Relaxed structures: SrTiO3

In SrTiO3, every Ti atom was replaced by Zr or Hf. Each began in the structure of SrTiO3, and the atoms and the lattice relaxed within its symmetry.

SrTiO3 (I4/mcm), relaxed in AM05 (Quantum ESPRESSO):
{"group": "I4/mcm", "cell": {"a": 5.503, "c": 7.825}, "sites": [["O", "4a", 0, 0, 0.25], ["O", "8h", 0.2267, 0.2733, 0], ["Sr", "4b", 0, 0.5, 0.25], ["Ti", "4c", 0, 0, 0]]}

SrZrO3 (I4/mcm), unstable to distortion according to a learned potential, relaxed in optB88-vdW (CP2K):
{"group": "I4/mcm", "cell": {"a": 5.812, "c": 8.416}, "sites": [["O", "4a", 0, 0, 0.25], ["O", "8h", 0.1929, 0.3071, 0], ["Sr", "4b", 0, 0.5, 0.25], ["Zr", "4c", 0, 0, 0]]}

SrHfO3 (I4/mcm), relaxed in AM05 (Quantum ESPRESSO):
{"group": "I4/mcm", "cell": {"a": 5.732, "c": 8.281}, "sites": [["Hf", "4c", 0, 0, 0], ["O", "4a", 0, 0, 0.25], ["O", "8h", 0.1942, 0.3058, 0], ["Sr", "4b", 0, 0.5, 0.25]]}

SrHfO3 (I4/mcm), held on the lattice of SrTiO3, relaxed in PBEsol (VASP):
{"group": "I4/mcm", "cell": {"a": 5.496, "c": 7.816}, "sites": [["Hf", "4c", 0, 0, 0], ["O", "4a", 0, 0, 0.25], ["O", "8h", 0.1866, 0.3134, 0], ["Sr", "4b", 0, 0.5, 0.25]]}

SrHfO3 (I4/mcm), held on the lattice of SrTiO3, relaxed in optB88-vdW (CP2K):
{"group": "I4/mcm", "cell": {"a": 5.552, "c": 7.889}, "sites": [["Hf", "4c", 0, 0, 0], ["O", "4a", 0, 0, 0.25], ["O", "8h", 0.1926, 0.3074, 0], ["Sr", "4b", 0, 0.5, 0.25]]}
